Li2MnN2O8 (P4bm)

The starting structure is that of Na2VP2O8 (P4bm), with V replaced by Mn, P replaced by N, and Na replaced by Li.

VASP relaxed the atoms and the lattice in PBE+U, with PBE PAW potentials (Li_sv, N, O, Mn_pv), a 520 eV cutoff, Gaussian smearing of 0.05 eV, U = 3.9 eV on Mn d and 3×3×5 k-points along the computed cell's own vectors. r2SCAN was run once at that geometry, with no U, from the same starting spins. The spins are collinear and spin–orbit coupling is left out, so no moment has an orbital part. An atom's moment is the part within a sphere round it, so the atoms' moments needn't add up to the cell's. In a test, such moments on V to Ni lay typically 0.2 to 0.4 μB from measured ordered moments. In a test, a search of spin orders like the one below ended with antiparallel spins for three in four known antiferromagnets, and with parallel ones for seven in eight ferromagnets.

Computing times, on virtual CPUs of a shared Intel Xeon server
Method | k-points | Work | Runs | Total CPU time
PBE+U (VASP) | 3×3×5 | 1 cell of 26 atoms, relaxed | 4 | 36 min
r2SCAN (VASP) | 3×3×5 | 1 cell of 26 atoms, fixed geometry | 1 | 32 min
A total includes any relaxation, mostly from another method's geometry, and further runs for band edges, spin states, other properties or references, whose cells and meshes can differ.

A machine-learned potential finds that the relaxed structure, once disturbed, distorts and gains about 268 meV per atom or more. The PBE+U formation energy is against the pure elements, each relaxed by the same method but with no U on Mn. It includes the fitted corrections of Wang et al. (2021) that the Materials Project uses: −0.687 eV for each O and −1.668 eV for each Mn. In a test on known compounds, such values lay typically 0.05 eV per atom from measured enthalpies, and over 0.18 in one case of ten. It doesn't show whether the crystal is stable against other compounds.

The crystal is tetragonal, P4bm (No. 100), with a = 7.944 Å, c = 4.640 Å. These and the sites are of the conventional cell, and the computed one has 26 atoms.

Element | Site | Position | Spin moment in PBE+U (μB) | Spin moment in r2SCAN (μB)
Li | 4c | 0.1633, 0.3367, 0.6145 | 0.00 | 0.00
N | 4c | 0.3590, 0.1410, 0.9684 | 0.01 | 0.02
O | 2b | 0, 1/2, 0.7838 | 0.02 | 0.05
O | 8d | 0.2127, 0.0945, 0.8249 | −0.03 | −0.01
O | 2a | 0, 0, 0.3080 | 0.21 | 0.36
O | 4c | 0.3700, 0.1300, 0.2307 | 0.00 | 0.00
Mn | 2a | 0, 0, 0.9482 | 2.75 | 2.46

Net spin moment of the 26-atom cell: PBE+U gives 6.00 μB, r2SCAN gives 6.00 μB
Formation energy: PBE+U gives −1.007 eV/atom
Volume: PBE+U gives 11.26 Å³ per atom

In PBE+U the state given has parallel spins, and a gap at the computed k-points. Its spins started with sizes of 5 μB on Mn. The crystal was first relaxed from a start with parallel spins, and one other pattern of signs was then tried at that geometry. The first state is the one given. The other had antiparallel spins that cancel, and lay 5 meV per atom of Mn above it. So small a difference leaves the true order open. The relaxation kept the symmetry of the atoms and their starting spins. Any distortions of under 0.02 Å were then averaged out.